Relaxed structures: SrSiO3

The amount of Er in SrSiO3 was varied, by putting it in place of one Sr atom in cells of 70, 40 and 20 atoms. In each cell the atoms and the lattice relaxed.

Er substituting for Sr in SrSiO3 (Pm-3m), 12.5% Er, spin-polarized, relaxed in PBEsol:
{"group": "Pm-3m", "cell": {"a": 7.312}, "sites": [["Er", "1a", 0, 0, 0], ["O", "12i", 0, 0.2467, 0.2467], ["O", "12j", 0.2493, 0.2493, 0.5], ["Si", "8g", 0.2496, 0.2496, 0.2496], ["Sr", "1b", 0.5, 0.5, 0.5], ["Sr", "3c", 0, 0.5, 0.5], ["Sr", "3d", 0, 0, 0.5]]}

Er substituting for Sr in SrSiO3 (Pm-3m), 12.5% Er, spin-polarized, relaxed in r2SCAN:
{"group": "Pm-3m", "cell": {"a": 7.331}, "sites": [["Er", "1a", 0, 0, 0], ["O", "12i", 0, 0.2461, 0.2461], ["O", "12j", 0.2492, 0.2492, 0.5], ["Si", "8g", 0.2497, 0.2497, 0.2497], ["Sr", "1b", 0.5, 0.5, 0.5], ["Sr", "3c", 0, 0.5, 0.5], ["Sr", "3d", 0, 0, 0.5]]}

Er substituting for Sr in SrSiO3 (Pm-3m), 25% Er, spin-polarized, relaxed in PBEsol:
{"group": "Im-3m", "cell": {"a": 7.317}, "sites": [["Er", "2a", 0, 0, 0], ["O", "24h", 0, 0.2475, 0.2475], ["Si", "8c", 0.25, 0.25, 0.25], ["Sr", "6b", 0, 0, 0.5]]}

Er substituting for Sr in SrSiO3 (Pm-3m), 25% Er, spin-polarized, relaxed in r2SCAN:
{"group": "Im-3m", "cell": {"a": 7.335}, "sites": [["Er", "2a", 0, 0, 0], ["O", "24h", 0, 0.2474, 0.2474], ["Si", "8c", 0.25, 0.25, 0.25], ["Sr", "6b", 0, 0, 0.5]]}
